Nd3Cr2Si7 (R-3m)

The starting structure is that of Ca3Cu2Al7 (R-3m), with Ca replaced by Nd, Cu replaced by Cr, and Al replaced by Si.

Method
VASP relaxed the atoms and the lattice in PBE, with PBE PAW potentials (Si, Cr_pv, Nd_3), a 520 eV cutoff, Gaussian smearing of 0.1 eV and 6×6×6 k-points along the computed cell's own vectors. The spins are collinear and spin–orbit coupling is left out, so no moment has an orbital part. An atom's moment is the part within a sphere round it, so the atoms' moments needn't add up to the cell's. In a test, such moments on V to Ni lay typically 0.2 to 0.4 μB from measured ordered moments. In a test, a search of spin orders like the one below ended with antiparallel spins for three in four known antiferromagnets, and with parallel ones for seven in eight ferromagnets.

Computing times, on virtual CPUs of a shared Intel Xeon server
Method | k-points | Work | Runs | Total CPU time
PBE (VASP) | 6×6×6 | 1 cell of 12 atoms, relaxed | 10 | 4.4 h
A total includes any relaxation, mostly from another method's geometry, and further runs for band edges, spin states, other properties or references, whose cells and meshes can differ.

The 4f electrons of Nd are frozen in the core, as in Nd³⁺, so no computed moment includes theirs. By Hund's rules the free ion has 3.27 μB, from spin and orbit together, and a crystal's field can lower that. The PBE formation energy is against the pure elements, each relaxed by the same method, and has no fitted corrections. In a test on known compounds, such values lay typically 0.05 eV per atom from measured enthalpies, and over 0.18 in one case of ten. It doesn't show whether the crystal is stable against other compounds.

Results
Net spin moment of the 12-atom cell, without the 4f electrons of Nd: PBE gives 0.00 μB
Formation energy: PBE gives −0.302 eV/atom
Volume: PBE gives 17.58 Å³ per atom

In PBE the state given has antiparallel spins that cancel, and no gap or one of under 0.1 eV. Its spins started with sizes of 3 μB on Cr. The crystal was first relaxed from a start with parallel spins, and two other patterns of signs were then tried at that geometry. The lower lay 15 meV per atom of Cr below the first state, so it was relaxed in its turn and is the one given. The first had parallel spins, with a net moment of 2.94 μB for this cell. An order that wasn't tried may lie lower. The relaxation kept the symmetry of the atoms and their starting spins. Any distortions of under 0.02 Å were then averaged out.

Structure
The crystal is trigonal (R-3m). Its 12-atom cell in extended XYZ format, in Å:
12
Lattice="2.7009 4.6781 0 -2.7009 4.6781 0 0 -3.1187 8.3458" pbc="T T T"
Si 0 3.119 4.173
Si 1.446 2.284 1.912
Si 0 4.788 1.912
Si -1.446 2.284 1.912
Si 1.446 3.953 6.434
Si -1.446 3.953 6.434
Si 0 1.449 6.434
Cr 0 3.119 0.198
Cr 0 3.119 8.148
Nd 0 0 0
Nd 0 0 3.658
Nd 0 6.237 4.688

Spin moments in μB, without the 4f electrons of Nd, in the same order of atoms:
PBE: 0.00 −0.01 −0.01 −0.01 0.01 0.01 0.01 1.65 −1.65 0.00 −0.01 0.01